Relaxed structures: Mg3ZnO4

In Mg3ZnO4, every Zn atom was replaced by Cd or Hg. Each began in the structure of Mg3ZnO4, and the atoms and the lattice relaxed within its symmetry.

Mg3CdO4 (Pmm2), relaxed in r2SCAN (VASP):
{"group": "Pmm2", "cell": {"a": 3.549, "b": 4.379, "c": 6.296}, "sites": [["Cd", "1c", 0.5, 0, 0.1572], ["Mg", "1a", 0, 0, 0.6691], ["Mg", "1b", 0, 0.5, 0.3461], ["Mg", "1d", 0.5, 0.5, 0.825], ["O", "1a", 0, 0, 0.3621], ["O", "1b", 0, 0.5, 0.6711], ["O", "1c", 0.5, 0, 0.8067], ["O", "1d", 0.5, 0.5, 0.1627]]}

Mg3CdO4 (Pmm2), relaxed in PBEsol (VASP):
{"group": "Pmm2", "cell": {"a": 3.562, "b": 4.384, "c": 6.285}, "sites": [["Cd", "1c", 0.5, 0, 0.1579], ["Mg", "1a", 0, 0, 0.6698], ["Mg", "1b", 0, 0.5, 0.3445], ["Mg", "1d", 0.5, 0.5, 0.8258], ["O", "1a", 0, 0, 0.3605], ["O", "1b", 0, 0.5, 0.6711], ["O", "1c", 0.5, 0, 0.8075], ["O", "1d", 0.5, 0.5, 0.1629]]}

Mg3HgO4 (Pmm2), relaxed in PBEsol (VASP):
{"group": "Pmm2", "cell": {"a": 3.581, "b": 4.427, "c": 6.391}, "sites": [["Hg", "1c", 0.5, 0, 0.1509], ["Mg", "1a", 0, 0, 0.6712], ["Mg", "1b", 0, 0.5, 0.3492], ["Mg", "1d", 0.5, 0.5, 0.8237], ["O", "1a", 0, 0, 0.369], ["O", "1b", 0, 0.5, 0.6733], ["O", "1c", 0.5, 0, 0.7977], ["O", "1d", 0.5, 0.5, 0.165]]}

Mg3CdO4 (Pmm2), held on the lattice of Mg3ZnO4, relaxed in r2SCAN (VASP):
{"group": "Pmm2", "cell": {"a": 3.479, "b": 4.22, "c": 6.02}, "sites": [["Cd", "1c", 0.5, 0, 0.1566], ["Mg", "1a", 0, 0, 0.6727], ["Mg", "1b", 0, 0.5, 0.3452], ["Mg", "1d", 0.5, 0.5, 0.8241], ["O", "1a", 0, 0, 0.3616], ["O", "1b", 0, 0.5, 0.675], ["O", "1c", 0.5, 0, 0.8008], ["O", "1d", 0.5, 0.5, 0.164]]}

Mg3CdO4 (Pmm2), held on the lattice of Mg3ZnO4, relaxed in PBEsol (VASP):
{"group": "Pmm2", "cell": {"a": 3.492, "b": 4.231, "c": 6.025}, "sites": [["Cd", "1c", 0.5, 0, 0.1572], ["Mg", "1a", 0, 0, 0.673], ["Mg", "1b", 0, 0.5, 0.3439], ["Mg", "1d", 0.5, 0.5, 0.8248], ["O", "1a", 0, 0, 0.3602], ["O", "1b", 0, 0.5, 0.6746], ["O", "1c", 0.5, 0, 0.8019], ["O", "1d", 0.5, 0.5, 0.1643]]}
